Relaxed structures: Ag2CdZn3Ga2S8

In Ag2CdZn3Ga2S8, one Ga atom in 4 (site 2 of 2) was replaced by Ti or Ge. All runs used one cell of 32 atoms, in which the atoms and the lattice relaxed.

Ti substituting for Ga (site 2 of 2) in Ag2CdZn3Ga2S8 (P1), 1 in 4, spin-polarized, relaxed in HSE06:
32
Lattice="-6.4669 6.7615 0.0047 -6.4632 -6.7737 -0.0042 6.4619 -0.0165 7.9315" pbc="T T T"
S -10.366 0.085 0.015
Ag -6.434 6.753 0.04
S -3.958 -3.385 1.873
S -3.933 3.406 1.882
Cd -6.497 -3.353 1.989
Zn -9.681 -1.097 1.979
Zn -3.3 -1.117 1.958
Cd -6.474 3.339 2.019
S -0.959 -1.076 2.133
S -7.336 -0.979 2.088
Ag -3.27 -4.635 4.032
S -4.212 -0.263 3.993
S 2.308 -0.281 3.988
Ga -6.51 -0.104 4.024
Ti -0.059 -0.063 4.042
Ag -3.252 2.126 4.037
S -7.169 2.075 4.103
S -0.69 2.194 4.1
S -0.96 -1.304 5.829
S -0.882 5.584 5.861
Zn -0.031 -3.458 5.983
Zn -3.314 -1.182 5.998
Zn 3.221 -1.151 5.977
Zn -0.048 3.404 5.99
S -4.148 -3.388 6.109
S -4.131 3.4 6.107
Ag 0.015 -0.011 7.786
S -0.984 2.349 7.838
S -0.982 -4.447 7.859
S 2.55 0.074 7.925
Ga -3.268 2.294 7.913
Ga 3.197 2.297 7.923

Ti substituting for Ga (site 2 of 2) in Ag2CdZn3Ga2S8 (P1), 1 in 4, spin-polarized, relaxed in PBEsol:
32
Lattice="-6.4048 6.694 0.0076 -6.3809 -6.6867 -0.0048 6.3883 -0.0238 7.7888" pbc="T T T"
S -10.277 0.073 0.015
Ag -6.365 6.684 0.044
S -3.893 -3.345 1.885
Zn -9.562 -1.074 1.94
Zn -3.257 -1.1 1.927
S -3.884 3.372 1.89
Cd -6.409 -3.289 1.953
S -7.247 -0.937 2.001
Cd -6.401 3.339 1.99
S -0.938 -1.026 2.089
S 2.277 -0.283 3.913
S -4.14 -0.222 3.922
Ga -6.436 -0.08 3.948
Ag -3.244 -4.623 3.972
Ti -0.057 -0.036 3.984
S -7.142 2.08 4.033
Ag -3.21 2.105 3.977
S -0.721 2.182 4.035
S -0.949 -1.287 5.733
S -0.884 5.525 5.789
Zn -0.025 -3.413 5.874
Zn -3.276 -1.167 5.889
Zn 3.189 -1.147 5.871
Zn -0.052 3.377 5.891
S -4.102 -3.346 5.962
S -4.096 3.368 5.967
Ag 0.023 -0.004 7.605
S -0.946 -4.426 7.716
S -0.956 2.298 7.701
S 2.493 0.045 7.781
Ga -3.238 2.267 7.775
Ga 3.154 2.26 7.783

Ti substituting for Ga (site 2 of 2) in Ag2CdZn3Ga2S8 (P1), 1 in 4, spin-polarized, relaxed in r2SCAN:
32
Lattice="-6.4456 6.7252 0.0056 -6.4433 -6.7386 -0.0052 6.4413 -0.0146 7.8825" pbc="T T T"
S -10.332 0.074 0.013
Ag -6.398 6.702 0.041
S -3.936 -3.367 1.874
Zn -3.291 -1.111 1.946
S -3.908 3.394 1.883
Cd -6.474 -3.326 1.973
Zn -9.644 -1.087 1.968
Cd -6.448 3.33 2.005
S -0.966 -1.055 2.115
S -7.316 -0.954 2.058
Ag -3.256 -4.624 4.018
S -4.196 -0.263 3.968
S 2.3 -0.283 3.962
Ga -6.49 -0.102 3.999
Ti -0.063 -0.055 4.023
Ag -3.235 2.109 4.023
S -7.15 2.071 4.086
S -0.696 2.195 4.084
S -0.972 -1.309 5.793
S -0.888 5.553 5.831
Zn 3.21 -1.144 5.938
Zn -0.032 -3.438 5.95
Zn -3.307 -1.18 5.961
Zn -0.049 3.394 5.958
S -4.147 -3.367 6.066
S -4.128 3.39 6.066
Ag 0.028 -0.019 7.705
S -0.976 -4.436 7.803
S -0.977 2.33 7.783
S 2.54 0.066 7.875
Ga -3.256 2.284 7.864
Ga 3.188 2.286 7.875

Ge substituting for Ga (site 2 of 2) in Ag2CdZn3Ga2S8 (P1), 1 in 4, spin-polarized, relaxed in HSE06:
32
Lattice="-6.5129 6.7332 0.0194 -6.4959 -6.7325 0.0283 6.4725 -0.0333 7.9221" pbc="T T T"
Ag -12.969 0.002 0.07
S -10.435 0.091 0.055
S -3.978 -3.363 1.897
S -3.986 3.393 1.861
Cd -6.516 -3.39 2.036
Zn -9.708 -1.099 2.003
Zn -3.334 -1.093 1.996
Cd -6.527 3.359 2.033
S -7.363 -1.01 2.127
S -0.968 -1.016 2.15
S -4.268 -0.259 4.019
S 2.436 -0.263 3.958
Ag -3.383 2.156 4.046
Ag -3.247 -4.583 4.053
Ga -6.569 -0.109 4.058
Ge -0.041 -0.1 4.093
S -7.2 2.086 4.122
S -0.821 2.131 4.088
S -1.031 -1.275 5.914
S -0.893 5.523 5.86
Zn -0.066 -3.42 6.003
Zn -3.391 -1.184 6.02
Zn 3.252 -1.167 5.959
Zn -0.08 3.323 5.968
S -4.211 -3.396 6.117
S -4.206 3.389 6.143
S -1.028 -4.424 7.868
Ag 0.015 -0.009 7.871
S 2.551 0.043 7.918
Ga -3.321 2.276 7.936
S -1.034 2.339 7.853
Ga 3.18 2.263 7.905

Ge substituting for Ga (site 2 of 2) in Ag2CdZn3Ga2S8 (P1), 1 in 4, spin-polarized, relaxed in PBEsol:
32
Lattice="-6.4346 6.6584 0.0161 -6.4216 -6.6614 0.0183 6.4042 -0.0272 7.8026" pbc="T T T"
S -10.337 0.063 0.043
Ag -12.806 -0.005 0.052
S -3.923 -3.333 1.901
S -3.927 3.352 1.871
Cd -6.437 -3.342 1.994
Zn -9.596 -1.096 1.958
Zn -3.296 -1.088 1.958
Cd -6.444 3.331 1.991
S -7.282 -0.982 2.051
S -0.965 -1 2.062
S -4.191 -0.229 3.949
S 2.418 -0.233 3.906
Ag -3.206 -4.544 3.993
Ga -6.493 -0.099 3.989
Ge -0.035 -0.091 4.018
Ag -3.325 2.122 3.988
S -0.835 2.137 4.032
S -7.146 2.085 4.057
S -0.882 5.467 5.805
Zn -0.053 -3.374 5.908
S -1.008 -1.26 5.853
Zn -3.34 -1.171 5.916
Zn 3.218 -1.156 5.876
Zn -0.067 3.3 5.878
S -4.157 -3.353 5.982
S -4.15 3.353 6.01
S -0.987 -4.403 7.737
Ag 0.032 -0.007 7.732
S -0.991 2.282 7.723
S 2.501 0.027 7.795
Ga -3.275 2.247 7.809
Ga 3.151 2.239 7.784

Ge substituting for Ga (site 2 of 2) in Ag2CdZn3Ga2S8 (P1), 1 in 4, spin-polarized, relaxed in r2SCAN:
32
Lattice="-6.4944 6.6923 0.0258 -6.478 -6.6923 0.0339 6.4469 -0.0324 7.8698" pbc="T T T"
Ag -12.919 -0.015 0.094
S -10.407 0.08 0.062
S -3.957 -3.342 1.9
S -3.965 3.374 1.86
Cd -6.492 -3.371 2.029
Zn -9.673 -1.094 1.993
Zn -3.329 -1.084 1.989
Cd -6.503 3.35 2.026
S -7.347 -0.992 2.106
S -0.98 -0.993 2.138
S 2.442 -0.262 3.925
Ag -3.234 -4.556 4.044
S -4.259 -0.26 3.998
Ga -6.558 -0.108 4.042
Ag -3.384 2.143 4.034
Ge -0.045 -0.095 4.083
S -7.185 2.082 4.112
S -0.84 2.129 4.072
S -0.903 5.487 5.836
S -1.055 -1.276 5.891
Zn 3.241 -1.161 5.915
Zn -0.089 3.305 5.934
Zn -0.072 -3.394 5.973
Zn -3.397 -1.181 5.986
S -4.22 -3.375 6.077
S -4.212 3.377 6.107
S -1.029 -4.408 7.813
Ag 0.026 -0.014 7.806
S -1.036 2.319 7.801
S 2.538 0.031 7.865
Ga 3.166 2.248 7.851
Ga -3.318 2.263 7.891
